Relaxed structures: Th2SiGeO8

One point defect at a time was put into Th2SiGeO8: Si vacancy; O interstitial. The perfect cell has 48 atoms. Its lattice was held, and the atoms relaxed.

A neutral Si vacancy in Th2SiGeO8 (I-4m2), 48-atom cell, spin-polarized, relaxed in r2SCAN:
{"group": "I-42m", "cell": {"a": 10.197, "c": 12.875}, "sites": [["Ge", "8i", 0.2497, 0.2497, 0.8753], ["O", "8i", 0.0877, 0.0877, 0.5815], ["O", "8i", 0.0889, 0.0889, 0.0894], ["O", "8i", 0.1589, 0.1589, 0.7853], ["O", "8i", 0.1596, 0.1596, 0.2852], ["O", "16j", 0.087, 0.4118, 0.6684], ["O", "16j", 0.1582, 0.3409, 0.4647], ["Si", "2b", 0, 0, 0.5], ["Si", "4d", 0, 0.5, 0.25], ["Th", "4c", 0, 0.5, 0], ["Th", "4e", 0, 0, 0.2466], ["Th", "8i", 0.2479, 0.2479, 0.6252]]}

A neutral Si vacancy in Th2SiGeO8 (I-4m2), 48-atom cell, spin-polarized, relaxed in PBEsol:
{"group": "I-42m", "cell": {"a": 10.167, "c": 12.823}, "sites": [["Ge", "8i", 0.248, 0.248, 0.8765], ["O", "8i", 0.0875, 0.0875, 0.0954], ["O", "8i", 0.0887, 0.0887, 0.5821], ["O", "8i", 0.1588, 0.1588, 0.783], ["O", "8i", 0.1598, 0.1598, 0.2868], ["O", "16j", 0.0877, 0.4118, 0.6675], ["O", "16j", 0.1563, 0.3399, 0.9667], ["Si", "2b", 0, 0, 0.5], ["Si", "4d", 0, 0.5, 0.25], ["Th", "4c", 0, 0.5, 0], ["Th", "4e", 0, 0, 0.2497], ["Th", "8i", 0.2482, 0.2482, 0.1266]]}

A neutral Si vacancy in Th2SiGeO8 (I-4m2), 48-atom cell, spin-polarized, relaxed in r2SCAN+D3(BJ):
{"group": "I-42m", "cell": {"a": 10.17, "c": 12.858}, "sites": [["Ge", "8i", 0.2498, 0.2498, 0.8751], ["O", "8i", 0.0879, 0.0879, 0.5815], ["O", "8i", 0.0883, 0.0883, 0.088], ["O", "8i", 0.1589, 0.1589, 0.7851], ["O", "8i", 0.1593, 0.1593, 0.2849], ["O", "16j", 0.0874, 0.4118, 0.6684], ["O", "16j", 0.158, 0.3409, 0.4644], ["Si", "2b", 0, 0, 0.5], ["Si", "4d", 0, 0.5, 0.25], ["Th", "4c", 0, 0.5, 0], ["Th", "4e", 0, 0, 0.2463], ["Th", "8i", 0.2482, 0.2482, 0.6249]]}

A neutral O interstitial in Th2SiGeO8 (I-4m2), 48-atom cell, relaxed in r2SCAN:
49
Lattice="0 7.2101 6.4373 7.2101 0 -6.4373 -7.2101 0 -6.4373" pbc="T T T"
O 0.021 2.323 -10.235
O 2.355 0.026 -9.13
Si 3.614 0.02 -8.078
Th 0.019 3.579 -8.061
O -0.046 1.284 -7.616
O -3.184 1.276 -7.326
O 3.616 1.288 -7.033
O -4.498 1.429 -6.652
Ge 0.011 7.171 -6.455
O -1.24 3.595 -5.894
O 1.287 3.559 -5.885
O 1.312 0.005 -5.314
O 1.274 7.065 -5.247
Th 3.607 0.02 -4.897
Th -3.623 0.036 -4.838
Si 0.017 3.571 -4.837
O 3.659 2.297 -4.356
O -3.619 4.936 -4.397
O 3.604 4.945 -4.402
O -3.486 2.31 -4.341
O 0.009 2.305 -3.786
O 0.018 4.823 -3.776
Ge -3.562 3.637 -3.219
Ge 3.638 3.644 -3.231
Th 0.013 7.159 -3.248
O -2.301 6.998 -2.78
O -4.893 3.622 -2.081
O 2.317 3.638 -2.088
O -2.262 3.677 -2.051
O 4.954 3.708 -2.085
Si -3.546 7.059 -1.751
Th 0.033 3.572 -1.61
O -0.028 1.284 -1.161
O -7.174 5.867 -1.179
O 0.02 5.867 -1.167
O -3.623 5.964 -0.569
O 3.588 5.975 -0.581
Th -3.587 3.609 -0.001
Th 3.61 3.656 0.002
Ge -0.011 7.184 -0.019
O -1.258 3.591 0.554
O 1.265 3.655 0.557
O -1.323 7.166 1.139
O 5.884 7.192 1.108
Si 0.006 3.601 1.604
O 0 4.857 2.661
Th -0.008 7.184 3.199
O 2.372 7.191 3.722
O -2.332 7.203 3.758

A neutral O interstitial in Th2SiGeO8 (I-4m2), 48-atom cell, relaxed in PBEsol:
49
Lattice="0 7.1889 6.4113 7.1889 0 -6.4113 -7.1889 0 -6.4113" pbc="T T T"
O 0.018 2.309 -10.181
O 2.343 0.026 -9.106
Si 3.605 0.017 -8.047
Th 0.017 3.571 -8.028
O -0.048 1.289 -7.597
O -3.166 1.275 -7.27
O 3.608 1.288 -6.993
O -4.49 1.416 -6.62
O 1.287 3.549 -5.874
O -1.245 3.589 -5.884
O 1.318 0.01 -5.279
O 1.281 7.045 -5.214
Th 3.599 0.018 -4.877
Th -3.609 0.036 -4.822
Si 0.015 3.563 -4.819
O 3.648 2.282 -4.352
O -3.614 4.929 -4.392
O 3.591 4.936 -4.397
O -3.469 2.297 -4.337
O 0.005 2.295 -3.76
O 0.017 4.819 -3.75
Ge -3.552 3.626 -3.207
Ge 3.626 3.632 -3.219
Th 0.014 7.142 -3.233
O -2.289 6.98 -2.776
O -4.887 3.606 -2.062
O 2.302 3.622 -2.068
O 4.943 3.695 -2.064
O -2.25 3.669 -2.03
Si -3.539 7.037 -1.741
Th 0.03 3.565 -1.605
O -0.028 1.29 -1.171
O -7.15 5.846 -1.187
O 0.027 5.845 -1.175
O -3.615 5.935 -0.555
O 3.578 5.947 -0.569
Th -3.579 3.595 -0.001
Th 3.596 3.638 0
Ge -7.174 7.154 -0.018
Ge -0.008 7.165 -0.018
O -1.263 3.581 0.539
O 1.267 3.642 0.543
O -1.322 7.14 1.148
O 5.864 7.175 1.117
Si 0.004 3.59 1.597
O 0.001 4.85 2.661
Th -0.006 7.166 3.185
O -2.316 7.179 3.73
O 2.357 7.176 3.697

A neutral O interstitial in Th2SiGeO8 (I-4m2), 48-atom cell, relaxed in r2SCAN+D3(BJ):
49
Lattice="0 7.1914 6.4291 7.1914 0 -6.4291 -7.1914 0 -6.4291" pbc="T T T"
O 0.021 2.312 -10.223
O 2.346 0.03 -9.117
Si 3.604 0.022 -8.068
Th 0.021 3.567 -8.05
O -0.052 1.281 -7.605
O -3.172 1.276 -7.315
O 3.608 1.289 -7.025
O -4.492 1.426 -6.649
Ge 0.011 7.15 -6.446
O 1.286 3.546 -5.877
O -1.238 3.586 -5.886
O 1.31 0.006 -5.308
O 1.273 7.042 -5.241
Th 3.597 0.022 -4.89
Th -3.615 0.038 -4.833
Si 0.018 3.56 -4.831
O -3.612 4.928 -4.391
O 3.594 4.936 -4.396
O -3.472 2.304 -4.336
O 3.654 2.291 -4.348
O 0.008 2.295 -3.782
O 0.02 4.811 -3.772
Ge -3.551 3.629 -3.216
Ge 3.631 3.637 -3.227
Th 0.012 7.139 -3.243
O -2.295 6.976 -2.775
O -4.881 3.612 -2.08
O 2.311 3.629 -2.087
O 4.944 3.704 -2.083
O -2.253 3.671 -2.049
Si -3.538 7.043 -1.747
Th 0.034 3.561 -1.608
O -0.031 1.28 -1.158
O -7.154 5.848 -1.177
O 0.022 5.848 -1.165
O -3.617 5.948 -0.568
O 3.576 5.959 -0.582
Th -3.577 3.602 -0.001
Th 3.602 3.649 0.001
Ge -0.013 7.163 -0.018
O -1.256 3.581 0.554
O 1.266 3.645 0.558
O -1.323 7.141 1.137
O 5.866 7.17 1.106
Si 0.007 3.59 1.602
O 0.002 4.845 2.657
Th -0.008 7.164 3.195
O 2.362 7.178 3.719
O -2.324 7.184 3.754
